Crystal record: SrTeSe2 (P4mm)

SrTeSe2 was built from BaTeSe2 (Pm) by replacing Ba by Sr.

How was it computed?
We optimised the atoms and lattice with plane-wave PBEsol in VASP, keeping the symmetry. For comparison we relaxed it with the hybrid HSE06 (VASP), the machine-learned potential PET-OMat-S and r2SCAN (GPAW).

Computing times, on virtual CPUs of a shared Intel Xeon server
Method | k-points | One run
PBEsol (VASP) | 9×7×7 | not given
r2SCAN (GPAW) | 9×7×7 | 4.5 min on 2 CPUs
HSEsol (VASP) | 8×6×6 | not given
HSE06 (VASP) | 8×6×6 | not given
RPA@r2SCAN (VASP) | n/a | not given
PET-OMat-S | n/a | under 1 s on 1 CPU
One run is the wall time to compute the 4-atom cell from scratch, at fixed geometry with those k-points, plus any analysis of its bands, orbitals and charges, which differs between methods. HSEsol (VASP) takes its exact exchange from every second k-point along each axis. HSE06 (VASP) takes its exact exchange from every second k-point along each axis. The RPA's time for a cell covers about twenty starts of its program, on the primitive cell and several k-meshes, which count as one run.

HSE06 tends to make a metal's bands too wide and its moments too large, so a GGA is often nearer to measurement. The density of states is a broadened average over interpolated bands, and can be 20% or more from the value at the Fermi level itself. A review of the runs doubts the density of states, as the k-mesh, or the interpolation on it, may be too coarse.

Where are the atoms?
{"space_group": "P4mm (No. 99)", "abc_angstrom": [5.292, 5.292, 4.045], "angles": [90, 90, 90], "sites": [["Se", "2c", 0, 0.5, 0.4889], ["Te", "1b", 0.5, 0.5, 0.6691], ["Sr", "1a", 0, 0, 0.9978]]}

What does the calculation predict?
Property | PBEsol | HSE06 | PET-OMat-S | r2SCAN
Formation energy (eV/atom) | −0.971 | −1.001 | −0.949 | −1.099
Volume per atom (Å³) | 28.32 | 29.29 | 30.01 | 29.39
Bulk modulus (GPa) | 43 | n/a | 38 | n/a
Density of states at E_F (states/eV per atom) | 0.03 | 0.08 | n/a | 0.01
Shear modulus (GPa) | 18 | n/a | 10 | n/a
Highest phonon at Γ (cm⁻¹) | 142 | n/a | 148 | n/a

It has no band gap in PBEsol, and the states at the Fermi level are mainly Te p and Se p. It has none in HSEsol or HSE06 either. With 11×9×9 k-points in place of 9×7×7, PBEsol gives a density of states at E_F of 0.07 states/eV per atom.

What is known of its stability?
At 0 K, PBEsol finds no imaginary vibration at the zone centre, though BEEF-vdW in the program VASP finds it unstable, with imaginary vibration at the zone centre (down to 45i cm⁻¹). The RPA's numerical error is about 5 meV per atom in a crystal with a clear gap and 15 in one without, or at times three times that, so it doesn't resolve smaller differences. In RPA@r2SCAN (VASP), at the PBEsol geometry and so with some strain energy, this crystal's formation energy from the elements is −1.048 eV/atom.